Relaxed structures: In

Films of In with (001) faces were cut to different thicknesses. Each has the bulk's composition, and bare surfaces. The in-plane lattice was held at the bulk's, and all atoms relaxed.

In (I-43d), relaxed in r2SCAN (VASP):
{"group": "I-43d", "cell": {"a": 6.828}, "sites": [["In", "12a", 0, 0.25, 0.375]]}

The (001) surface of In (I-43d), 3.9 Å film, relaxed in r2SCAN (VASP):
7
Lattice="6.8284 0 0 0 6.8284 0 0 0 16.3761" pbc="T T F"
In 5.79 4.083 6.818
In 1.039 6.16 6.818
In 0 1.707 8.187
In 3.414 1.707 8.188
In 3.414 5.121 8.189
In 1.038 4.082 9.558
In 5.79 6.16 9.558

The (001) surface of In (I-43d), 3.9 Å film, relaxed in PBEsol (VASP):
7
Lattice="6.76 0 0 0 6.76 0 0 0 16.3761" pbc="T T F"
In 5.728 4.04 6.818
In 1.032 6.1 6.818
In 0 1.69 8.185
In 3.38 1.69 8.188
In 3.38 5.07 8.191
In 1.03 4.038 9.558
In 5.73 6.102 9.558

The (001) surface of In (I-43d), 5.6 Å film, relaxed in r2SCAN (VASP):
10
Lattice="6.8284 0 0 0 6.8284 0 0 0 18.0642" pbc="T T F"
In 3.414 5.121 6.644
In 5.927 3.546 7.529
In 0.902 6.697 7.529
In 3.414 1.707 7.75
In 1.707 3.892 9.032
In 5.121 6.351 9.032
In 0 1.707 10.315
In 4.316 3.546 10.535
In 2.512 6.697 10.535
In 0 5.121 11.42

The (001) surface of In (I-43d), 5.6 Å film, relaxed in PBEsol (VASP):
10
Lattice="6.76 0 0 0 6.76 0 0 0 18.0642" pbc="T T F"
In 3.38 5.07 6.673
In 5.911 3.389 7.541
In 0.849 6.751 7.541
In 3.38 1.69 7.712
In 1.69 3.933 9.032
In 5.07 6.207 9.032
In 0 1.69 10.352
In 4.229 3.389 10.523
In 2.531 6.751 10.523
In 0 5.07 11.391

The (001) surface of In (I-43d), 7.3 Å film, relaxed in r2SCAN (VASP):
13
Lattice="6.8284 0 0 0 6.8284 0 0 0 19.7523" pbc="T T F"
In 3.414 1.707 7.075
In 6.241 3.574 7.239
In 0.587 6.668 7.239
In 3.414 5.121 7.527
In 1.32 4.425 9.81
In 5.509 5.817 9.81
In 2.718 0.387 9.942
In 0 1.707 9.876
In 4.11 3.027 9.942
In 3.414 5.121 12.225
In 4.961 1.12 12.513
In 1.867 2.294 12.513
In 0 5.121 12.677

The (001) surface of In (I-43d), 7.3 Å film, relaxed in PBEsol (VASP):
13
Lattice="6.76 0 0 0 6.76 0 0 0 19.7523" pbc="T T F"
In 3.38 1.69 7.207
In 6.221 3.479 7.249
In 0.539 6.661 7.249
In 3.38 5.07 7.431
In 1.337 4.371 9.742
In 5.423 5.769 9.742
In 0 1.69 9.876
In 2.681 0.353 10.01
In 4.079 3.027 10.01
In 3.38 5.07 12.321
In 4.971 1.151 12.503
In 1.789 2.229 12.503
In 0 5.07 12.546

The (001) surface of In (I-43d), 9.0 Å film, relaxed in r2SCAN (VASP):
16
Lattice="6.8284 0 0 0 6.8284 0 0 0 21.4403" pbc="T T F"
In 3.414 5.121 6.854
In 0.91 0.455 7.094
In 5.919 2.959 7.094
In 3.414 1.707 8.143
In 1.308 4.238 8.775
In 5.52 6.004 8.775
In 0 1.707 10.036
In 2.996 0 10.72
In 3.833 3.414 10.72
In 0 5.121 11.404
In 5.52 0.824 12.666
In 1.308 2.59 12.666
In 3.414 5.121 13.297
In 5.919 3.869 14.347
In 0.91 6.374 14.347
In 3.414 1.707 14.586

The (001) surface of In (I-43d), 9.0 Å film, relaxed in PBEsol (VASP):
16
Lattice="6.76 0 0 0 6.76 0 0 0 21.4403" pbc="T T F"
In 3.38 5.07 6.909
In 0.83 0.328 7.101
In 5.93 3.052 7.101
In 3.38 1.69 8.143
In 1.371 4.275 8.955
In 5.389 5.865 8.955
In 0 1.69 9.874
In 2.79 0 10.72
In 3.97 3.38 10.72
In 0 5.07 11.566
In 5.389 0.895 12.485
In 1.371 2.485 12.485
In 3.38 5.07 13.298
In 5.93 3.708 14.339
In 0.83 6.432 14.339
In 3.38 1.69 14.532
